Relaxed structures: Hf4C2SiGe

One point defect at a time was put into Hf4C2SiGe: Ge-on-C antisite; Si vacancy; Hf vacancy (site 2 of 2). The perfect cell has 32 atoms. Its lattice was held, and the atoms relaxed.

A neutral Ge-on-C antisite in Hf4C2SiGe (P-6m2), 32-atom cell, relaxed in r2SCAN:
{"group": "P3m1", "cell": {"a": 6.56, "c": 13.422}, "sites": [["C", "1a", 0, 0, 0.7481], ["C", "3d", 0.0006, 0.5003, 0.749], ["C", "3d", 0.0007, 0.5004, 0.2511], ["Ge", "1a", 0, 0, 0.2521], ["Ge", "1c", "2/3", "1/3", 0.9927], ["Ge", "3d", 0.1709, 0.3417, 0.9983], ["Hf", "1b", "1/3", "2/3", 0.16], ["Hf", "1b", "1/3", "2/3", 0.84], ["Hf", "1c", "2/3", "1/3", 0.3434], ["Hf", "1c", "2/3", "1/3", 0.657], ["Hf", "3d", 0.166, 0.332, 0.6531], ["Hf", "3d", 0.1775, 0.3549, 0.3558], ["Hf", "3d", 0.3313, 0.1657, 0.8419], ["Hf", "3d", 0.3557, 0.1779, 0.1489], ["Si", "1b", "1/3", "2/3", 0.5066], ["Si", "3d", 0.35, 0.175, 0.5018]]}

A neutral Ge-on-C antisite in Hf4C2SiGe (P-6m2), 32-atom cell, relaxed in PBEsol:
{"group": "P3m1", "cell": {"a": 6.497, "c": 13.415}, "sites": [["C", "1a", 0, 0, 0.748], ["C", "3d", 0.0004, 0.5002, 0.7487], ["C", "3d", 0.0005, 0.5003, 0.2515], ["Ge", "1a", 0, 0, 0.252], ["Ge", "1c", "2/3", "1/3", 0.9924], ["Ge", "3d", 0.1705, 0.3411, 0.9983], ["Hf", "1b", "1/3", "2/3", 0.1601], ["Hf", "1b", "1/3", "2/3", 0.8397], ["Hf", "1c", "2/3", "1/3", 0.3438], ["Hf", "1c", "2/3", "1/3", 0.6569], ["Hf", "3d", 0.166, 0.3319, 0.6537], ["Hf", "3d", 0.1777, 0.3553, 0.3554], ["Hf", "3d", 0.3315, 0.1657, 0.8414], ["Hf", "3d", 0.3563, 0.1781, 0.1494], ["Si", "1b", "1/3", "2/3", 0.5069], ["Si", "3d", 0.3472, 0.1736, 0.5018]]}

A neutral Si vacancy in Hf4C2SiGe (P-6m2), 32-atom cell, relaxed in r2SCAN:
{"group": "P-6m2", "cell": {"a": 6.56, "c": 13.422}, "sites": [["C", "2i", "2/3", "1/3", 0.2552], ["C", "6n", 0.1682, 0.3364, 0.2539], ["Ge", "1c", "1/3", "2/3", 0], ["Ge", "3j", 0.3291, 0.1646, 0], ["Hf", "2g", 0, 0, 0.161], ["Hf", "2h", "1/3", "2/3", 0.3512], ["Hf", "6n", 0.3305, 0.1652, 0.3474], ["Hf", "6n", 0.5, 0, 0.1599], ["Si", "3k", 0.5099, 0.0197, 0.5]]}

A neutral Si vacancy in Hf4C2SiGe (P-6m2), 32-atom cell, relaxed in PBEsol:
{"group": "P-6m2", "cell": {"a": 6.497, "c": 13.415}, "sites": [["C", "2i", "2/3", "1/3", 0.2552], ["C", "6n", 0.1679, 0.3358, 0.2542], ["Ge", "1c", "1/3", "2/3", 0], ["Ge", "3j", 0.3292, 0.1646, 0], ["Hf", "2g", 0, 0, 0.1611], ["Hf", "2h", "1/3", "2/3", 0.3511], ["Hf", "6n", 0.331, 0.1655, 0.3472], ["Hf", "6n", 0.5, 0, 0.1602], ["Si", "3k", 0.5105, 0.0209, 0.5]]}

A neutral Hf vacancy (site 2 of 2) in Hf4C2SiGe (P-6m2), 32-atom cell, relaxed in r2SCAN:
{"group": "P3m1", "cell": {"a": 6.56, "c": 13.422}, "sites": [["C", "1c", "2/3", "1/3", 0.2479], ["C", "1c", "2/3", "1/3", 0.7479], ["C", "3d", 0.1678, 0.3357, 0.7475], ["C", "3d", 0.1746, 0.3493, 0.2568], ["Ge", "1b", "1/3", "2/3", 0.0007], ["Ge", "3d", 0.3192, 0.1596, 0.002], ["Hf", "1a", 0, 0, 0.8393], ["Hf", "1b", "1/3", "2/3", 0.3526], ["Hf", "1b", "1/3", "2/3", 0.6504], ["Hf", "3d", 0.0047, 0.5024, 0.1606], ["Hf", "3d", 0.3269, 0.1634, 0.3407], ["Hf", "3d", 0.3334, 0.1667, 0.6538], ["Hf", "3d", 0.5005, 0.0009, 0.8412], ["Si", "1a", 0, 0, 0.4982], ["Si", "3d", 0.509, 0.0179, 0.4989]]}

A neutral Hf vacancy (site 2 of 2) in Hf4C2SiGe (P-6m2), 32-atom cell, relaxed in PBEsol:
{"group": "P3m1", "cell": {"a": 6.497, "c": 13.415}, "sites": [["C", "1c", "2/3", "1/3", 0.2488], ["C", "1c", "2/3", "1/3", 0.7477], ["C", "3d", 0.1677, 0.3353, 0.7475], ["C", "3d", 0.1737, 0.3474, 0.2561], ["Ge", "1b", "1/3", "2/3", 0.0008], ["Ge", "3d", 0.3198, 0.1599, 0.0024], ["Hf", "1a", 0, 0, 0.839], ["Hf", "1b", "1/3", "2/3", 0.3515], ["Hf", "1b", "1/3", "2/3", 0.6512], ["Hf", "3d", 0.0041, 0.5021, 0.1608], ["Hf", "3d", 0.3273, 0.1637, 0.3409], ["Hf", "3d", 0.3335, 0.1667, 0.654], ["Hf", "3d", 0.5003, 0.0007, 0.8409], ["Si", "1a", 0, 0, 0.4983], ["Si", "3d", 0.5073, 0.0146, 0.4988]]}
